Relaxed structures: Al2CS

In Al2CS, every Al atom was replaced by Ga or In. Each began in the structure of Al2CS, and the atoms and the lattice relaxed within its symmetry.

Ga2CS (P3m1), held on the lattice of Al2CS, relaxed in LDA (VASP):
{"group": "P3m1", "cell": {"a": 3.411, "c": 5.98}, "sites": [["C", "1a", 0, 0, 0.885], ["Ga", "1a", 0, 0, 0.5643], ["Ga", "1c", "2/3", "1/3", 0.9451], ["S", "1c", "2/3", "1/3", 0.3656]]}
